Magnetic moments of La5V2Ru3 (I213)

The starting structure is that of La5Ru3Al2 (I213), with Al replaced by V.

VASP relaxed the atoms and the lattice in PBE, with PBE PAW potentials (V_pv, Ru_pv, La), a 520 eV cutoff, Gaussian smearing of 0.1 eV and 4×4×4 k-points along the computed cell's own vectors. The spins are collinear and spin–orbit coupling is left out, so no moment has an orbital part. An atom's moment is the part within a sphere round it, so the atoms' moments needn't add up to the cell's. In a test, such moments on V to Ni lay typically 0.2 to 0.4 μB from measured ordered moments. In a test, a search of spin orders like the one below ended with antiparallel spins for three in four known antiferromagnets, and with parallel ones for seven in eight ferromagnets.

Computing times, on virtual CPUs of a shared Intel Xeon server
Method | k-points | Work | Runs | Total CPU time
PBE (VASP) | 4×4×4 | 1 cell of 20 atoms, relaxed | 5 | 9.5 h
A total includes any relaxation, mostly from another method's geometry, and further runs for band edges, spin states, other properties or references, whose cells and meshes can differ.

The PBE formation energy is against the pure elements, each relaxed by the same method, and has no fitted corrections. In a test on known compounds, such values lay typically 0.05 eV per atom from measured enthalpies, and over 0.18 in one case of ten. It doesn't show whether the crystal is stable against other compounds.

The crystal is cubic (I213). Its 20-atom cell in POSCAR format:
La5V2Ru3
1.0
-4.9981 4.9981 4.9981
4.9981 -4.9981 4.9981
4.9981 4.9981 -4.9981
V Ru La
4 6 10
Direct
0.5 0 0.9122
0.5878 0.5878 0.5878
0.9122 0.5 0
0 0.9122 0.5
0.25 0.1056 0.8556
0.75 0.3944 0.6444
0.8556 0.25 0.1056
0.1056 0.8556 0.25
0.6444 0.75 0.3944
0.3944 0.6444 0.75
0.25 0.6956 0.4456
0.75 0.8044 0.0544
0.4456 0.25 0.6956
0.6956 0.4456 0.25
0.0544 0.75 0.8044
0.8044 0.0544 0.75
0.2158 0.2158 0.2158
0.5 0 0.2842
0.2842 0.5 0
0 0.2842 0.5

Spin moments in μB, in the same order of atoms:
PBE: 1.64 1.64 1.64 1.64 −0.13 −0.13 −0.13 −0.13 −0.13 −0.13 0.03 0.03 0.03 0.03 0.03 0.03 0.10 0.10 0.10 0.10

Property | Method and value
Net spin moment of the 20-atom cell | PBE gives 8.17 μB
Formation energy | PBE gives −0.055 eV/atom
Volume | PBE gives 24.97 Å³ per atom

In PBE the state given has parallel spins, and no gap or one of under 0.1 eV. Its spins started with sizes of 2.5 μB on V. The crystal was first relaxed from a start with parallel spins, and two other patterns of signs were then tried at that geometry. The first state is the one given. The nearest other had antiparallel spins that don't cancel, with a net moment of 4.10 μB for this cell, and lay 13 meV per atom of V above it. An order that wasn't tried may lie lower. The relaxation kept the symmetry of the atoms and their starting spins. Any distortions of under 0.02 Å were then averaged out.